Relaxed structures from a DFT study of O on Ge's site in GeSi (F-43m)

They can include metastable forms and reference structures, such as a clean host or a free molecule. Learned potentials proposed many of the starting structures, and made any amorphous part.

A periodic cell (Ge26OSi27), relaxed in r2SCAN:
54
Lattice="-8.3202 0 8.3202 0 8.3202 8.3202 -8.3202 8.3202 0" pbc="T T T"
Ge -5.505 2.705 2.802
Si -6.943 6.929 4.102
Si -9.706 9.673 4.115
Si -4.151 4.16 4.151
Ge -2.801 2.702 5.501
Ge -5.503 5.604 5.504
Ge -8.315 8.299 5.517
Ge -5.53 11.042 5.534
Ge -8.326 13.778 5.54
Ge -8.267 2.797 5.559
Si -6.895 4.243 6.893
Si -9.71 6.934 6.916
Si -4.099 6.928 6.946
Si -12.508 9.673 6.916
Si -6.919 9.661 6.922
Si -9.723 12.376 6.902
O -8.317 0.962 8.319
Ge -5.556 2.797 8.261
Ge -8.313 5.57 8.313
Ge -11.11 8.3 8.31
Ge -5.514 8.297 8.317
Ge -8.312 11.032 8.315
Ge -11.084 13.778 8.3
Ge -5.54 13.784 8.328
Ge -11.068 2.796 8.359
Si -15.485 9.819 9.458
Si -9.587 15.117 9.588
Si -9.731 4.241 9.73
Si -12.524 6.931 9.682
Si -6.915 6.933 9.711
Si -9.706 9.663 9.708
Si -4.118 9.677 9.707
Si -12.486 12.427 9.718
Si -6.902 12.381 9.723
Ge -14.01 8.349 10.936
Ge -10.999 16.569 10.996
Ge -8.36 2.797 11.068
Ge -11.119 5.607 11.119
Ge -8.309 8.298 11.111
Ge -11.094 11.042 11.097
Ge -13.864 13.836 11.084
Ge -8.299 13.782 11.088
Si -9.679 6.928 12.527
Si -12.47 9.644 12.477
Si -6.92 9.677 12.509
Si -15.229 12.425 12.461
Si -9.715 12.43 12.487
Si -12.471 15.208 12.47
Ge -11.084 13.839 13.864
Ge -13.945 16.569 13.942
Ge -10.93 8.343 14.017
Si -12.46 12.43 15.232
Si -15.351 15.114 15.35
Si -9.458 9.814 15.49

A periodic cell (Ge26OSi27, charge -2), relaxed in r2SCAN:
54
Lattice="-8.3202 0 8.3202 0 8.3202 8.3202 -8.3202 8.3202 0" pbc="T T T"
Ge -5.503 5.506 0.045
Ge -5.497 2.735 2.82
Ge -8.275 5.506 2.817
Si -6.913 7.01 4.106
Si -9.693 9.73 4.113
Si -4.153 4.216 4.167
Ge -2.807 2.741 5.517
Ge -0.03 5.512 5.522
Ge -5.516 5.652 5.529
Ge -8.314 8.348 5.531
Ge -8.318 2.799 5.627
Ge -11.088 5.564 5.551
Si -6.895 4.255 6.913
Si -9.706 6.977 6.934
Si -4.092 7.011 6.925
Si -6.918 9.731 6.932
Si -9.739 12.441 6.904
Si -12.529 9.729 6.951
Ge -11.011 2.794 8.321
Ge -5.615 2.791 8.339
Ge -2.798 5.514 8.293
Ge -8.313 5.593 8.327
Ge -11.109 8.347 8.327
Ge -5.517 8.347 8.327
Ge -8.312 11.106 8.328
O -8.305 15.328 8.335
Si -15.598 9.653 9.373
Si -9.482 15.087 9.506
Si -9.728 4.254 9.744
Si -12.535 7.011 9.729
Si -6.919 6.976 9.72
Si -9.708 9.732 9.722
Si -4.094 9.725 9.706
Si -12.501 12.476 9.717
Si -6.884 12.437 9.756
Ge -8.305 2.797 11.031
Ge -14.005 8.507 10.957
Ge -10.963 16.591 10.981
Ge -11.111 5.651 11.124
Ge -8.312 8.348 11.123
Ge -11.105 11.102 11.121
Ge -13.855 13.888 11.105
Si -9.714 7.011 12.546
Si -12.473 9.665 12.488
Si -6.933 9.728 12.544
Si -15.243 12.48 12.462
Si -9.697 12.475 12.516
Si -12.471 15.289 12.49
Ge -13.84 11.102 13.856
Ge -10.945 8.503 14.014
Ge -13.979 16.593 13.997
Si -12.442 12.474 15.261
Si -15.452 15.085 15.474
Si -9.354 9.662 15.6

A periodic cell (Ge26OSi27, charge -4), relaxed in r2SCAN:
54
Lattice="-8.3202 0 8.3202 0 8.3202 8.3202 -8.3202 8.3202 0" pbc="T T T"
Si -4.139 4.234 4.088
Si -6.902 7.002 4.055
Si -9.697 9.706 4.096
Ge -2.748 2.812 5.472
Ge -5.512 5.631 5.495
Ge -8.298 8.33 5.504
Si -6.929 4.178 6.795
Si -9.69 6.938 6.896
Si -4.059 7.008 6.866
Si -12.468 9.747 6.863
Si -6.89 9.712 6.905
Si -9.69 12.511 6.894
Ge -5.565 2.796 8.245
Ge -8.297 5.519 8.272
Ge -2.862 5.459 8.293
Ge -11.091 8.341 8.269
Ge -5.496 8.307 8.301
Ge -8.298 11.109 8.28
O -1.184 8.06 8.839
Si -15.407 9.669 9.386
Si -6.915 12.57 9.623
Si -9.74 4.16 9.654
Si -6.907 6.915 9.669
Si -12.525 6.983 9.653
Si -9.682 9.715 9.674
Si -4.093 9.739 9.662
Si -12.506 12.394 9.704
Si -9.964 15.159 9.794
Ge -8.295 2.754 10.993
Ge -11.062 5.635 11.037
Ge -13.901 8.475 10.972
Ge -5.517 11.151 10.997
Ge -8.328 13.913 11.026
Ge -8.273 8.325 11.063
Ge -11.054 11.074 11.119
Ge -13.872 13.822 11.092
Ge -11.232 16.596 11.202
Si -6.902 9.796 12.412
Si -9.698 7.007 12.489
Si -12.362 9.616 12.545
Si -15.255 12.436 12.49
Si -9.594 12.452 12.482
Si -12.549 15.2 12.581
Ge -8.275 5.612 13.867
Ge -5.61 8.339 13.859
Ge -8.382 10.925 13.938
Ge -13.773 11.083 13.857
Ge -11.059 13.789 13.87
Ge -10.738 8.535 14.098
Si -12.37 12.396 15.346
Si -15.46 15.552 15.337
Si -8.77 9.031 15.991
Ge -10.817 10.849 16.516
Ge -13.91 13.964 16.492

A periodic cell (Ge26OSi27, charge -3, atomic moments summing to 0.4 μB), relaxed in r2SCAN:
54
Lattice="-8.3202 0 8.3202 0 8.3202 8.3202 -8.3202 8.3202 0" pbc="T T T"
Ge -5.519 5.514 0.017
Ge -5.501 2.732 2.818
Ge -8.304 5.511 2.804
Si -6.923 7.006 4.093
Si -9.7 9.726 4.096
Si -4.152 4.213 4.168
Ge -2.802 2.732 5.518
Ge -5.514 5.661 5.526
Ge -8.32 8.348 5.524
Ge -8.323 13.834 5.535
Ge -8.317 2.789 5.632
Si -6.892 4.255 6.909
Si -9.714 6.971 6.926
Si -4.08 7.007 6.935
Si -12.543 9.723 6.939
Si -6.916 9.725 6.933
Si -9.735 12.446 6.905
Ge -11.007 2.786 8.321
Ge -5.616 2.783 8.335
Ge -8.313 5.595 8.327
Ge -11.115 8.348 8.321
Ge -5.509 8.346 8.335
Ge -8.311 11.102 8.33
Ge -11.108 13.831 8.316
O -8.313 15.358 8.333
Si -15.624 9.646 9.337
Si -9.493 15.146 9.508
Si -9.732 4.255 9.747
Si -12.547 7.008 9.719
Si -6.912 6.97 9.729
Si -9.707 9.725 9.725
Si -4.081 9.724 9.717
Si -12.504 12.468 9.713
Si -6.887 12.448 9.753
Ge -14.024 8.515 10.937
Ge -8.305 2.788 11.024
Ge -10.949 16.558 10.967
Ge -11.114 5.661 11.127
Ge -8.305 8.347 11.133
Ge -11.109 11.094 11.128
Ge -13.842 13.887 11.12
Si -12.471 9.637 12.491
Si -15.249 12.471 12.46
Si -9.693 12.469 12.52
Si -12.471 15.332 12.486
Si -9.704 7.006 12.561
Si -6.921 9.726 12.559
Ge -13.833 11.095 13.851
Ge -11.103 13.886 13.856
Ge -10.922 8.512 14.038
Ge -13.992 16.557 14.008
Si -12.441 12.47 15.267
Si -15.455 15.152 15.471
Si -9.321 9.652 15.637

A periodic cell (Ge26OSi27, charge -1, atomic moments summing to 0.5 μB), relaxed in r2SCAN:
54
Lattice="-8.3202 0 8.3202 0 8.3202 8.3202 -8.3202 8.3202 0" pbc="T T T"
Si -4.148 4.162 4.148
Si -6.958 6.913 4.098
Si -9.71 9.681 4.114
Ge -5.506 5.601 5.506
Ge -8.318 8.298 5.515
Ge -5.53 11.042 5.536
Ge -11.096 11.052 5.514
Ge -8.26 2.771 5.56
Ge -8.28 13.812 5.569
Si -6.892 4.227 6.894
Si -9.71 6.925 6.912
Si -12.493 9.675 6.894
Si -6.92 9.662 6.924
Si -9.704 12.419 6.917
Si -4.096 6.91 6.962
Ge -11.08 2.804 8.347
Ge -5.556 2.769 8.257
Ge -8.309 5.561 8.312
Ge -11.107 8.299 8.305
Ge -5.511 8.297 8.321
Ge -8.312 11.039 8.316
Ge -11.073 13.785 8.345
Ge -5.571 13.823 8.283
O -8.378 1.033 8.384
Si -15.487 9.818 9.474
Si -9.581 15.196 9.577
Si -9.73 4.234 9.73
Si -12.531 6.926 9.67
Si -6.908 6.924 9.714
Si -9.702 9.661 9.708
Si -4.115 9.684 9.713
Si -12.489 12.41 9.708
Si -6.919 12.427 9.706
Ge -14.015 8.336 10.939
Ge -11.011 16.558 11.01
Ge -8.347 2.805 11.081
Ge -11.116 5.612 11.114
Ge -8.302 8.296 11.112
Ge -11.097 11.03 11.103
Ge -5.517 11.056 11.094
Ge -13.851 13.824 11.086
Ge -8.346 13.793 11.077
Si -9.666 6.919 12.534
Si -12.473 9.634 12.485
Si -6.895 9.68 12.496
Si -15.234 12.443 12.476
Si -9.704 12.416 12.494
Si -12.45 15.224 12.451
Ge -11.085 13.827 13.855
Ge -13.89 16.553 13.889
Ge -10.93 8.326 14.025
Si -12.475 12.449 15.24
Si -15.35 15.252 15.342
Si -9.472 9.809 15.49

A periodic cell (Ge26OSi27), relaxed in r2SCAN:
54
Lattice="-8.3202 0 8.3202 0 8.3202 8.3202 -8.3202 8.3202 0" pbc="T T T"
Ge -2.447 2.453 0.08
Si -0.513 0.541 0.267
Ge -8.326 5.631 2.718
Ge -5.609 8.337 2.736
Ge -5.561 2.845 2.756
Ge -2.823 5.564 2.755
Ge -11.16 8.319 2.921
Ge -8.325 11.153 2.909
Si -4.187 4.191 4.182
Si -6.972 6.972 4.165
Si -9.741 9.746 4.245
Ge -0.057 5.537 5.498
Ge -5.553 5.615 5.537
Ge -2.828 2.809 5.606
Ge -8.341 8.335 5.59
Ge -5.518 11.07 5.568
Si -6.977 4.161 6.935
Si -4.136 7.032 6.919
Si -9.722 6.922 6.954
Si -12.529 9.711 6.962
Si -6.942 9.729 6.959
Si -9.731 12.525 6.954
Ge -5.613 2.775 8.332
Ge -8.339 5.536 8.348
Ge -2.8 5.614 8.32
Ge -11.128 8.31 8.32
Ge -5.551 8.338 8.343
Ge -8.351 11.112 8.32
Si -12.543 6.93 9.684
Si -6.93 6.92 9.708
Si -9.733 9.71 9.691
Si -12.513 12.506 9.68
Si -6.957 12.522 9.675
Si -9.701 4.143 9.766
Si -4.154 9.677 9.768
Si -15.365 9.793 9.772
Si -9.814 15.379 9.756
Ge -11.137 11.099 11.05
Ge -8.347 8.297 11.057
Ge -13.879 13.86 11.112
Si -6.934 9.655 12.435
Si -9.738 12.51 12.406
Si -9.768 6.971 12.479
Si -12.501 9.69 12.451
Si -12.49 15.193 12.547
Si -15.226 12.496 12.55
Ge -8.27 11.172 13.711
Ge -5.529 8.316 13.843
Ge -11.005 8.513 13.902
Ge -11.08 13.805 13.909
Si -15.317 15.276 15.1
Si -12.339 12.305 15.317
O -8.085 8.097 15.632
Ge -13.864 13.849 16.572

A periodic cell (Ge26OSi27, charge -1, atomic moments summing to 0.5 μB), relaxed in r2SCAN:
54
Lattice="-8.3202 0 8.3202 0 8.3202 8.3202 -8.3202 8.3202 0" pbc="T T T"
Ge -5.512 5.493 0.021
Ge -5.496 2.733 2.796
Si -4.157 4.222 4.134
Si -6.934 7.012 4.067
Si -9.706 9.73 4.072
Ge -2.823 2.731 5.473
Ge -0.046 5.491 5.489
Ge -11.09 5.571 5.522
Ge -5.508 5.678 5.48
Ge -8.322 8.359 5.492
Ge -8.281 2.836 5.585
Si -6.894 4.308 6.872
Si -9.716 6.994 6.897
Si -4.094 7.009 6.908
Si -12.542 9.725 6.907
Si -6.923 9.729 6.899
Si -9.749 12.414 6.864
Ge -2.805 5.489 8.248
Ge -11.027 2.833 8.331
Ge -5.608 2.834 8.259
Ge -8.319 5.625 8.294
Ge -11.119 8.359 8.292
Ge -5.517 8.357 8.296
Ge -8.317 11.097 8.295
O -8.324 15.401 8.291
Si -15.616 9.769 9.317
Si -9.491 15.067 9.466
Si -9.742 4.307 9.718
Si -12.545 7.013 9.679
Si -6.92 6.992 9.691
Si -9.712 9.728 9.69
Si -4.098 9.726 9.682
Si -6.887 12.417 9.725
Si -12.509 12.479 9.694
Ge -14.028 8.479 10.904
Ge -10.966 16.587 10.942
Ge -8.351 2.837 11.003
Ge -5.546 5.574 11.069
Ge -11.132 5.678 11.103
Ge -8.314 8.356 11.096
Ge -11.107 11.101 11.083
Ge -8.273 13.81 11.101
Si -15.241 12.48 12.428
Si -9.704 7.009 12.518
Si -12.48 9.683 12.454
Si -6.93 9.728 12.515
Si -9.713 12.478 12.484
Si -12.477 15.283 12.456
Ge -13.848 11.103 13.828
Ge -10.933 8.472 14
Ge -13.994 16.585 13.967
Si -12.447 12.479 15.221
Si -15.47 15.068 15.445
Si -9.34 9.767 15.59

A periodic cell (Ge63OSi64), relaxed in r2SCAN:
128
Lattice="-11.0936 0 11.0936 0 11.0936 11.0936 -11.0936 11.0936 0" pbc="T T T"
Ge -5.543 5.537 0.01
Ge -5.522 2.75 2.783
Ge -5.584 8.355 2.773
Si -9.728 9.716 4.102
Si -12.48 12.472 4.122
Si -4.162 4.172 4.161
Si -6.939 6.938 4.154
Ge -2.783 2.749 5.52
Ge -0.01 5.536 5.542
Ge -5.547 5.558 5.546
Ge -8.321 8.355 5.51
Ge -11.096 11.09 5.519
Ge -8.326 13.851 5.524
Ge -8.311 2.75 5.571
Ge -11.084 5.536 5.551
Ge -2.772 8.355 5.583
Si -6.933 4.172 6.931
Si -4.155 6.937 6.938
Si -9.703 6.969 6.903
Si -12.483 9.713 6.917
Si -6.922 9.714 6.922
Si -15.263 12.472 6.924
Si -9.708 12.468 6.917
Si -12.487 15.223 6.913
Ge -5.573 2.749 8.309
Ge -11.059 2.825 8.326
Ge -13.867 5.562 8.32
Ge -8.292 5.611 8.291
Ge -11.092 8.334 8.309
Ge -5.51 8.355 8.32
Ge -13.876 11.085 8.311
Ge -8.311 11.093 8.31
Ge -11.095 13.846 8.31
Ge -5.524 13.851 8.326
Ge -13.888 16.591 8.299
Ge -8.312 16.6 8.312
Ge -11.094 19.358 8.332
Si -9.677 4.245 9.675
Si -12.484 6.959 9.703
Si -6.903 6.969 9.703
Si -15.27 9.713 9.704
Si -9.701 9.716 9.7
Si -4.104 9.716 9.728
Si -18.064 12.471 9.706
Si -12.486 12.468 9.701
Si -6.918 12.468 9.708
Si -15.274 15.223 9.7
Si -9.705 15.225 9.704
Si -12.5 17.961 9.687
O -11.098 1.054 11.097
Ge -13.863 2.825 11.129
Ge -8.326 2.825 11.055
Ge -5.551 5.536 11.083
Ge -11.094 5.579 11.093
Ge -13.878 8.334 11.095
Ge -8.309 8.334 11.091
Ge -16.668 11.09 11.091
Ge -11.094 11.088 11.093
Ge -5.52 11.09 11.096
Ge -13.877 13.846 11.092
Ge -8.311 13.847 11.095
Ge -11.093 16.608 11.094
Ge -13.856 19.358 11.091
Ge -8.331 19.36 11.095
Si -21.036 12.623 12.244
Si -12.334 20.708 12.332
Si -12.512 4.245 12.509
Si -15.284 6.969 12.484
Si -9.704 6.959 12.483
Si -18.084 9.717 12.459
Si -12.487 9.715 12.486
Si -6.918 9.713 12.482
Si -15.269 12.468 12.479
Si -9.703 12.468 12.485
Si -4.124 12.472 12.479
Si -12.483 15.225 12.482
Si -6.914 15.224 12.485
Si -18.036 15.259 12.484
Si -15.256 17.992 12.491
Si -9.688 17.964 12.499
Ge -19.594 11.137 13.687
Ge -13.749 22.142 13.747
Ge -11.13 2.827 13.86
Ge -13.895 5.611 13.895
Ge -8.322 5.561 13.865
Ge -11.095 8.334 13.877
Ge -13.877 11.094 13.877
Ge -8.312 11.086 13.875
Ge -11.092 13.846 13.876
Ge -16.663 13.85 13.861
Ge -13.876 16.6 13.875
Ge -8.301 16.592 13.886
Ge -16.628 19.405 13.861
Ge -11.093 19.359 13.856
Si -18.103 12.457 15.178
Si -20.797 15.26 15.245
Si -15.209 20.793 15.208
Si -12.484 6.969 15.283
Si -15.265 9.714 15.265
Si -9.704 9.713 15.269
Si -12.479 12.468 15.269
Si -6.925 12.472 15.262
Si -15.266 15.217 15.266
Si -9.702 15.224 15.273
Si -18.022 18.027 15.259
Si -12.491 17.992 15.255
Ge -16.639 11.115 16.641
Ge -16.641 16.626 16.639
Ge -13.862 19.406 16.627
Ge -16.64 22.166 16.64
Ge -11.091 11.09 16.667
Ge -13.861 13.851 16.663
Ge -19.419 19.405 16.652
Si -18.014 15.217 18.015
Si -12.484 15.261 18.035
Si -20.79 17.991 18.024
Si -15.261 18.029 18.019
Si -12.457 9.715 18.084
Si -15.177 12.455 18.104
Si -9.708 12.472 18.063
Si -18.072 20.793 18.071
Ge -16.653 19.406 19.418
Ge -19.533 22.141 19.531
Ge -13.685 11.132 19.596
Si -15.246 15.261 20.796
Si -18.025 17.993 20.789
Si -20.948 20.708 20.948
Si -12.247 12.62 21.036

A periodic cell (Ge63OSi64, charge -2), relaxed in r2SCAN:
128
Lattice="-11.0936 0 11.0936 0 11.0936 11.0936 -11.0936 11.0936 0" pbc="T T T"
Ge -8.302 8.287 0.035
Ge -5.508 2.745 2.77
Ge -8.294 5.5 2.799
Ge -11.059 8.287 2.792
Si -9.68 9.747 4.115
Si -12.443 12.5 4.096
Si -4.155 4.171 4.154
Si -6.932 6.942 4.162
Ge -2.771 2.745 5.508
Ge -5.547 5.548 5.546
Ge -13.865 8.336 5.527
Ge -8.321 8.35 5.527
Ge -11.088 11.102 5.514
Ge -8.324 2.746 5.585
Ge -11.095 5.546 5.555
Si -6.939 4.172 6.939
Si -4.162 6.942 6.932
Si -9.7 6.957 6.918
Si -12.475 9.727 6.915
Si -6.92 9.724 6.919
Si -15.266 12.483 6.921
Si -9.701 12.486 6.913
Si -12.486 15.233 6.905
Ge -5.586 2.745 8.323
Ge -2.8 5.498 8.294
Ge -13.875 5.573 8.313
Ge -8.319 5.573 8.32
Ge -16.661 8.337 8.323
Ge -11.093 8.335 8.311
Ge -5.528 8.35 8.32
Ge -0.036 8.286 8.303
Ge -13.876 11.095 8.311
Ge -8.31 11.105 8.31
Ge -11.092 13.86 8.307
Ge -8.317 16.633 8.318
Ge -11.151 2.782 8.383
Si -9.699 4.183 9.7
Si -12.481 6.955 9.707
Si -6.918 6.957 9.7
Si -15.272 9.727 9.713
Si -9.701 9.723 9.7
Si -4.116 9.746 9.679
Si -18.092 12.499 9.745
Si -12.486 12.486 9.701
Si -6.913 12.485 9.701
Si -15.283 15.234 9.701
Si -9.706 15.246 9.706
Si -12.513 17.974 9.675
Ge -13.804 2.78 11.036
Ge -16.632 5.545 11.093
Ge -5.556 5.544 11.095
Ge -11.093 5.562 11.094
Ge -13.877 8.335 11.094
Ge -8.311 8.335 11.094
Ge -2.791 8.287 11.058
Ge -16.673 11.102 11.1
Ge -11.094 11.101 11.094
Ge -5.514 11.101 11.088
Ge -13.88 13.861 11.095
Ge -8.307 13.86 11.092
Ge -11.094 16.631 11.094
O -11.095 20.889 11.093
Ge -8.385 2.777 11.152
Si -21.051 12.386 12.234
Si -12.26 20.654 12.259
Si -4.097 12.499 12.441
Si -12.488 4.183 12.487
Si -15.27 6.957 12.488
Si -9.706 6.955 12.482
Si -18.072 9.747 12.508
Si -12.487 9.722 12.487
Si -6.916 9.727 12.476
Si -15.274 12.487 12.487
Si -9.702 12.486 12.486
Si -12.482 15.246 12.482
Si -6.905 15.235 12.485
Si -18.048 15.264 12.477
Si -15.256 18.023 12.478
Si -9.675 17.976 12.512
Ge -13.696 22.168 13.694
Ge -11.036 2.78 13.804
Ge -19.518 11.22 13.763
Ge -13.867 5.573 13.868
Ge -8.311 5.574 13.876
Ge -11.094 8.335 13.877
Ge -5.527 8.337 13.865
Ge -16.66 8.35 13.867
Ge -13.877 11.105 13.877
Ge -8.311 11.096 13.876
Ge -16.664 13.874 13.873
Ge -11.095 13.861 13.881
Ge -13.87 16.633 13.871
Si -18.059 12.459 15.222
Si -20.803 15.265 15.234
Si -15.175 20.838 15.175
Si -12.487 6.957 15.27
Si -15.268 9.724 15.268
Si -9.712 9.727 15.272
Si -12.486 12.486 15.275
Si -6.922 12.484 15.265
Si -15.258 15.248 15.261
Si -9.702 15.236 15.282
Si -12.476 18.024 15.256
Si -18.017 18.06 15.265
Ge -11.093 5.544 16.633
Ge -16.64 11.138 16.641
Ge -19.408 13.874 16.617
Ge -16.64 16.65 16.642
Ge -16.641 22.166 16.64
Ge -13.867 8.35 16.659
Ge -8.323 8.337 16.661
Ge -11.099 11.102 16.674
Ge -13.87 13.873 16.666
Si -18.021 15.248 18.024
Si -12.476 15.266 18.047
Si -20.804 18.023 18.025
Si -15.263 18.06 18.019
Si -12.507 9.746 18.072
Si -15.219 12.458 18.062
Si -9.746 12.501 18.091
Si -18.105 20.838 18.105
Ge -16.615 13.873 19.41
Ge -13.76 11.218 19.52
Ge -19.586 22.169 19.585
Si -15.234 15.265 20.805
Si -18.025 18.024 20.805
Si -12.23 12.392 21.048
Si -21.021 20.654 21.021

A periodic cell (Ge63OSi64, charge -1, atomic moments summing to 0.5 μB), relaxed in r2SCAN:
128
Lattice="-11.0936 0 11.0936 0 11.0936 11.0936 -11.0936 11.0936 0" pbc="T T T"
Ge -5.54 5.546 0.007
Ge -8.306 8.267 0.039
Ge -5.508 2.746 2.776
Ge -8.291 5.49 2.803
Ge -11.056 8.267 2.787
Si -9.698 9.742 4.107
Si -12.455 12.493 4.098
Si -4.159 4.177 4.158
Si -6.936 6.943 4.159
Ge -2.777 2.745 5.508
Ge -0.007 5.546 5.539
Ge -5.547 5.557 5.547
Ge -8.318 8.358 5.518
Ge -11.091 11.103 5.512
Ge -8.317 2.746 5.585
Ge -11.087 5.547 5.554
Si -6.936 4.177 6.936
Si -4.159 6.944 6.934
Si -9.701 6.972 6.91
Si -12.477 9.727 6.913
Si -6.92 9.727 6.918
Si -15.266 12.48 6.921
Si -9.703 12.483 6.912
Si -12.487 15.227 6.903
Ge -5.586 2.745 8.317
Ge -2.804 5.49 8.289
Ge -13.872 5.582 8.315
Ge -8.303 5.602 8.303
Ge -16.66 8.334 8.325
Ge -11.092 8.342 8.309
Ge -5.519 8.359 8.317
Ge -13.876 11.094 8.311
Ge -8.309 11.106 8.309
Ge -11.093 13.856 8.306
Ge -8.316 16.621 8.316
Ge -11.132 19.359 8.306
Ge -11.104 2.817 8.367
Si -9.687 4.233 9.688
Si -12.482 6.969 9.705
Si -6.909 6.972 9.701
Si -15.274 9.728 9.711
Si -9.7 9.726 9.7
Si -4.109 9.742 9.698
Si -18.09 12.492 9.733
Si -12.487 12.482 9.7
Si -6.912 12.483 9.702
Si -15.284 15.227 9.7
Si -9.705 15.237 9.705
Si -12.513 17.954 9.674
Ge -13.82 2.815 11.084
Ge -8.368 2.813 11.104
Ge -5.555 5.545 11.086
Ge -11.093 5.586 11.094
Ge -13.879 8.342 11.095
Ge -8.309 8.343 11.092
Ge -2.787 8.266 11.054
Ge -16.674 11.103 11.097
Ge -11.094 11.1 11.093
Ge -5.514 11.103 11.091
Ge -13.881 13.856 11.094
Ge -8.307 13.856 11.093
Ge -11.094 16.617 11.094
O -11.096 20.972 11.091
Si -21.071 12.498 12.21
Si -12.255 20.636 12.254
Si -12.5 4.233 12.5
Si -15.278 6.972 12.487
Si -9.704 6.969 12.483
Si -18.079 9.742 12.49
Si -12.488 9.726 12.488
Si -6.914 9.728 12.477
Si -15.275 12.483 12.485
Si -9.702 12.482 12.486
Si -4.099 12.492 12.454
Si -12.483 15.237 12.483
Si -6.904 15.227 12.486
Si -18.046 15.272 12.482
Si -15.256 18.014 12.483
Si -9.675 17.955 12.512
Ge -19.557 11.197 13.723
Ge -13.693 22.156 13.691
Ge -11.082 2.815 13.819
Ge -13.884 5.602 13.884
Ge -8.314 5.583 13.873
Ge -11.094 8.343 13.879
Ge -16.669 8.359 13.87
Ge -13.878 11.106 13.878
Ge -8.311 11.095 13.876
Ge -16.666 13.872 13.867
Ge -11.095 13.856 13.881
Ge -13.871 16.621 13.872
Ge -16.62 19.428 13.863
Si -18.081 12.464 15.2
Si -20.799 15.273 15.235
Si -15.176 20.831 15.176
Si -12.486 6.972 15.278
Si -15.269 9.728 15.268
Si -9.71 9.728 15.274
Si -12.485 12.483 15.275
Si -6.922 12.48 15.265
Si -15.262 15.243 15.263
Si -9.701 15.228 15.283
Si -12.483 18.015 15.255
Si -18.016 18.061 15.265
Ge -16.641 11.138 16.64
Ge -19.414 13.872 16.615
Ge -16.641 16.649 16.641
Ge -13.863 19.427 16.62
Ge -16.641 22.166 16.64
Ge -8.325 8.334 16.661
Ge -13.87 8.359 16.668
Ge -11.096 11.103 16.675
Ge -13.867 13.872 16.667
Si -18.018 15.243 18.019
Si -12.481 15.274 18.045
Si -20.798 18.014 18.025
Si -15.264 18.06 18.017
Si -12.489 9.741 18.079
Si -15.199 12.463 18.081
Si -9.733 12.494 18.088
Si -18.105 20.83 18.105
Ge -16.614 13.872 19.414
Ge -13.724 11.194 19.557
Ge -19.59 22.156 19.588
Si -15.235 15.273 20.8
Si -18.026 18.015 20.798
Si -21.026 20.636 21.026
Si -12.213 12.501 21.066

A periodic cell (Ge63OSi64), relaxed in r2SCAN:
128
Lattice="-11.0936 0 11.0936 0 11.0936 11.0936 -11.0936 11.0936 0" pbc="T T T"
Ge -5.552 5.548 0.013
Ge -5.515 2.74 2.78
Ge -5.584 8.351 2.778
Si -9.722 9.708 4.106
Si -12.473 12.462 4.114
Si -4.157 4.163 4.157
Si -6.938 6.923 4.155
Ge -2.781 2.74 5.515
Ge -11.078 5.549 5.541
Ge -5.548 5.547 5.546
Ge -8.315 8.351 5.51
Ge -11.094 11.088 5.519
Ge -8.314 2.739 5.58
Ge -0.014 5.549 5.551
Ge -2.78 8.35 5.583
Si -6.936 4.162 6.936
Si -4.156 6.922 6.937
Si -9.701 6.969 6.904
Si -12.482 9.709 6.916
Si -6.92 9.712 6.919
Si -15.266 12.467 6.922
Si -9.705 12.465 6.915
Si -12.484 15.213 6.908
Ge -5.58 2.74 8.313
Ge -11.059 2.84 8.315
Ge -13.87 5.57 8.318
Ge -8.291 5.614 8.29
Ge -11.094 8.334 8.309
Ge -5.511 8.351 8.313
Ge -13.877 11.086 8.31
Ge -8.31 11.092 8.31
Ge -11.095 13.842 8.309
Ge -13.892 16.575 8.296
Ge -8.317 16.602 8.315
Ge -11.114 19.359 8.343
Si -9.673 4.244 9.674
Si -12.483 6.955 9.704
Si -6.905 6.969 9.7
Si -15.271 9.709 9.704
Si -9.7 9.71 9.699
Si -4.107 9.709 9.721
Si -18.074 12.463 9.716
Si -12.485 12.462 9.701
Si -6.916 12.465 9.704
Si -15.278 15.212 9.703
Si -9.704 15.217 9.704
Si -12.505 17.94 9.68
O -11.096 1.145 11.095
Ge -13.872 2.839 11.128
Ge -8.315 2.84 11.06
Ge -5.542 5.55 11.078
Ge -11.095 5.574 11.093
Ge -13.879 8.334 11.093
Ge -8.31 8.334 11.093
Ge -16.667 11.088 11.093
Ge -11.094 11.085 11.093
Ge -5.52 11.088 11.093
Ge -13.877 13.842 11.092
Ge -8.31 13.842 11.095
Ge -11.094 16.598 11.092
Ge -13.844 19.357 11.072
Ge -8.345 19.357 11.112
Si -21.031 12.647 12.252
Si -12.265 20.695 12.264
Si -12.514 4.244 12.514
Si -15.283 6.968 12.485
Si -9.705 6.954 12.481
Si -18.081 9.708 12.463
Si -12.487 9.71 12.486
Si -6.917 9.709 12.481
Si -15.27 12.465 12.481
Si -9.701 12.462 12.485
Si -4.114 12.463 12.472
Si -12.482 15.217 12.482
Si -6.909 15.212 12.483
Si -18.025 15.276 12.484
Si -9.681 17.938 12.504
Si -15.241 18.003 12.488
Ge -19.586 11.133 13.693
Ge -13.718 22.129 13.718
Ge -11.072 19.356 13.842
Ge -11.129 2.838 13.873
Ge -13.897 5.615 13.896
Ge -8.318 5.571 13.87
Ge -11.094 8.334 13.877
Ge -13.877 11.091 13.876
Ge -8.311 11.085 13.877
Ge -11.093 13.842 13.877
Ge -16.661 13.86 13.858
Ge -13.871 16.603 13.87
Ge -8.296 16.575 13.891
Ge -16.621 19.411 13.86
Si -18.103 12.461 15.176
Si -12.489 18.002 15.24
Si -15.194 20.804 15.195
Si -12.486 6.969 15.282
Si -15.267 9.711 15.266
Si -9.705 9.709 15.27
Si -12.482 12.465 15.27
Si -6.923 12.467 15.265
Si -15.265 15.222 15.264
Si -9.703 15.211 15.277
Si -20.797 15.273 15.254
Si -18.017 18.037 15.264
Ge -16.641 11.121 16.638
Ge -19.421 13.86 16.619
Ge -16.64 16.632 16.64
Ge -13.861 19.409 16.62
Ge -16.642 22.157 16.641
Ge -11.094 11.089 16.666
Ge -13.859 13.861 16.66
Ge -19.42 19.411 16.66
Si -18.016 15.222 18.015
Si -12.485 15.274 18.025
Si -20.793 18.002 18.039
Si -15.264 18.037 18.017
Si -12.466 9.709 18.079
Si -15.178 12.461 18.1
Si -9.716 12.463 18.074
Si -18.089 20.805 18.089
Ge -16.619 13.86 19.42
Ge -16.661 19.409 19.42
Ge -13.696 11.135 19.584
Ge -19.564 22.132 19.564
Si -15.254 15.272 20.796
Si -18.041 18.001 20.793
Si -12.251 12.648 21.03
Si -21.022 20.701 21.02
